Relaxed structures: Ti

In pure Ti, every Ti atom was replaced by Al, Ta or W. Each began in the structure of Ti, and the atoms and the lattice relaxed within its symmetry.

Ti (Fm-3m), relaxed in rSCAN (GPAW):
{"group": "Fm-3m", "cell": {"a": 4.102}, "sites": [["Ti", "4a", 0, 0, 0]]}

Ti (Fm-3m), relaxed in vdW-DF-cx (SIESTA):
{"group": "Fm-3m", "cell": {"a": 4.07}, "sites": [["Ti", "4a", 0, 0, 0]]}

Al (Fm-3m), relaxed in vdW-DF-cx (SIESTA):
{"group": "Fm-3m", "cell": {"a": 4.037}, "sites": [["Al", "4a", 0, 0, 0]]}

Ta (Fm-3m), unstable to distortion according to a learned potential, relaxed in rSCAN (GPAW):
{"group": "Fm-3m", "cell": {"a": 4.208}, "sites": [["Ta", "4a", 0, 0, 0]]}

Ta (Fm-3m), unstable to distortion according to a learned potential, relaxed in vdW-DF-cx (SIESTA):
{"group": "Fm-3m", "cell": {"a": 4.188}, "sites": [["Ta", "4a", 0, 0, 0]]}

W (Fm-3m), unstable to distortion according to a learned potential, relaxed in r2SCAN (VASP):
{"group": "Fm-3m", "cell": {"a": 4.021}, "sites": [["W", "4a", 0, 0, 0]]}

W (Fm-3m), unstable to distortion according to a learned potential, relaxed in LDA (GPAW):
{"group": "Fm-3m", "cell": {"a": 3.966}, "sites": [["W", "4a", 0, 0, 0]]}

W (Fm-3m), unstable to distortion according to a learned potential, relaxed in rSCAN (GPAW):
{"group": "Fm-3m", "cell": {"a": 4.015}, "sites": [["W", "4a", 0, 0, 0]]}

W (Fm-3m), unstable to distortion according to a learned potential, relaxed in vdW-DF-cx (SIESTA):
{"group": "Fm-3m", "cell": {"a": 4.015}, "sites": [["W", "4a", 0, 0, 0]]}
